Relaxed structures: Mg4SSe3

Films of Mg4SSe3 with (11-20) faces were cut to different thicknesses. Each has the bulk's composition, and bare surfaces. Indices refer to the conventional cell of the ordered crystal (R3m). On the cubic axes of the simpler crystal in which S and Se aren't told apart, (11-20) is of the type {110}. The in-plane lattice was held at the bulk's, and all atoms relaxed.

Mg4SSe3 (R3m), relaxed in LDA (VASP):
{"group": "R3m", "cell": {"a": 4.106, "c": 40.289}, "sites": [["Mg", "3a", 0, 0, 0.0027], ["Mg", "3a", 0, 0, 0.2509], ["Mg", "3a", 0, 0, 0.4991], ["Mg", "3a", 0, 0, 0.7472], ["S", "3a", 0, 0, 0.687], ["Se", "3a", 0, 0, 0.1877], ["Se", "3a", 0, 0, 0.4359], ["Se", "3a", 0, 0, 0.9395]]}

The (11-20) surface of Mg4SSe3 (R3m), 6.2 Å film, relaxed in LDA (VASP):
24
Lattice="13.6371 0.0002 0 -1.2362 7.003 0 0 0 17.106" pbc="T T F"
Se 10.607 3.063 6.345
Se 6.824 4.802 6.328
Se 3.038 6.558 6.34
S 0.645 1.395 6.527
Mg 2.964 1.596 6.815
Mg 9.239 5.072 6.797
Mg 5.459 6.81 6.802
Mg 13.009 3.345 6.882
Mg 0.151 0.157 8.553
Se 7.507 1.433 8.553
Mg 10.031 1.926 8.553
Se 3.771 3.231 8.553
Mg 6.29 3.683 8.553
S 0.048 4.96 8.553
Mg 2.456 5.428 8.553
Se 10.03 6.693 8.553
Mg 13.009 3.345 10.224
Mg 2.964 1.596 10.291
Mg 9.239 5.072 10.309
Mg 5.459 6.81 10.304
S 0.645 1.395 10.579
Se 10.607 3.063 10.761
Se 6.824 4.802 10.778
Se 3.038 6.558 10.766

The (11-20) surface of Mg4SSe3 (R3m), 8.2 Å film, relaxed in LDA (VASP):
32
Lattice="13.6371 0.0002 0 -1.2362 7.003 0 0 0 19.159" pbc="T T F"
Se 10.613 3.07 6.282
Se 6.831 4.814 6.283
Se 3.035 6.561 6.275
S 0.643 1.393 6.55
Mg 2.952 1.545 6.932
Mg 9.22 5.012 6.924
Mg 5.424 6.753 6.908
Mg 12.964 3.289 7.033
Mg 9.993 1.839 8.381
Mg 6.244 3.616 8.41
Mg 2.429 5.363 8.405
Mg 0.132 0.098 8.487
Se 7.489 1.404 8.603
Se 3.739 3.193 8.646
S 0.041 4.928 8.638
Se 10.021 6.649 8.647
S 0.659 1.427 10.521
Se 10.64 3.147 10.512
Se 3.121 6.694 10.513
Se 6.871 4.905 10.556
Mg 6.862 0.114 10.749
Mg -0.486 3.6 10.672
Mg 3.047 1.862 10.754
Mg 9.375 5.34 10.778
Mg 12.346 6.79 12.126
Mg 9.838 1.51 12.235
Mg 2.334 5.047 12.227
Mg 6.042 3.252 12.251
S 0.025 4.895 12.609
Se 7.449 1.312 12.876
Se 3.653 3.06 12.884
Se 9.995 6.571 12.877

The (11-20) surface of Mg4SSe3 (R3m), 10.3 Å film, relaxed in LDA (VASP):
40
Lattice="13.6371 0.0002 0 -1.2362 7.003 0 0 0 21.212" pbc="T T F"
Se 10.601 3.031 6.314
Se 6.808 4.767 6.282
Se 3.011 6.513 6.294
S 0.618 1.359 6.596
Mg 9.208 4.998 6.844
Mg 5.416 6.73 6.841
Mg 2.936 1.519 6.87
Mg 12.957 3.277 7.023
Se 7.482 1.389 8.524
Mg 9.992 1.841 8.453
Mg 6.244 3.608 8.451
Mg 2.427 5.359 8.465
Se 10.02 6.643 8.546
Mg 0.128 0.096 8.571
Se 3.738 3.183 8.552
S 0.036 4.922 8.626
Mg 6.831 0.085 10.606
S 0.651 1.399 10.606
Mg 3.05 1.849 10.606
Se 10.637 3.102 10.606
Mg -0.479 3.589 10.606
Se 6.854 4.868 10.606
Mg 9.366 5.318 10.606
Se 3.075 6.636 10.606
Mg 0.128 0.096 12.641
S 0.036 4.922 12.586
Se 7.482 1.389 12.688
Se 3.738 3.183 12.66
Mg 2.427 5.359 12.747
Se 10.02 6.643 12.666
Mg 9.992 1.841 12.759
Mg 6.244 3.608 12.761
Mg 12.957 3.277 14.189
Mg 2.936 1.519 14.342
Mg 9.208 4.998 14.367
Mg 5.416 6.73 14.371
S 0.618 1.359 14.616
Se 10.601 3.031 14.897
Se 6.808 4.767 14.93
Se 3.011 6.513 14.918
